Tetragonal Sc3Zn2Cd from first principles

This crystal was derived from Sc3Zn2In (P4/mmm) by replacing In by Cd.

The geometry is from r2SCAN (500 eV cutoff) under symmetry constraints. Values from PBEsol follow a separate relaxation.

Computing times, on virtual CPUs of a shared AMD EPYC server
Method | k-points | One run
r2SCAN | 12×12×4 | 60 s on 1 CPU
PBEsol | 12×12×4 | 37 s on 1 CPU
r2SCAN+SOC | 12×12×4 | 55 s on 2 CPUs
HSE06 | 10×10×3 | 35 s on 4 CPUs
HSEsol | 10×10×3 | 42 s on 4 CPUs
One run is the wall time to compute the 6-atom cell from scratch, at fixed geometry with those k-points, plus any analysis of its bands, orbitals and charges, which differs between methods.

The plasma energy is the unscreened one, from the bands' slopes on the Fermi surface, which was sampled on a fine grid of its own, and not on the k-mesh. It is not the plasmon's energy, which is shifted by transitions between bands. Among metals that have been measured, Drude fits to optical data mostly come within 10% of such values for simple and noble metals. They are up to about 40% lower for transition metals and their compounds, and lower still for strongly correlated ones. The mean over directions is a root mean square. The resistivity is only the part that phonons cause in a perfect, ordered crystal, by the Boltzmann equation with harmonic phonons and no thermal expansion. In tests, half of 74 compounds measured 1.1 to 2 times r2SCAN's value, or 1.2 to 2.1 times PBEsol's, in part from their defects. A quarter measured more, carbides often several times as much, and a few about a third less than was computed. The mean over directions is the inverse of the mean conductivity, and is near a polycrystal's value.

{"space_group": "P4/mmm (No. 123)", "abc_angstrom": [3.357, 3.357, 10.416], "angles": [90, 90, 90], "sites": [["Sc", "1a", 0, 0, 0], ["Sc", "2g", 0, 0, 0.3148], ["Zn", "2h", 0.5, 0.5, 0.1569], ["Cd", "1d", 0.5, 0.5, 0.5]]}

Method | Formation energy (eV/atom) | Volume per atom (Å³) | Resistivity from phonons at 300 K (mean over directions), in μΩ cm | Drude plasma energy (mean over directions), in eV
r2SCAN | −0.397 | 19.56 | 26.5 | 3.93
PBEsol | −0.367 | 19.02 | 32.4 | 3.60

It has no band gap in r2SCAN, and the states at the Fermi level are mainly Sc d. It has none in HSE06 or HSEsol either.

At 0 K, r2SCAN finds no imaginary vibration in a supercell of 192 atoms.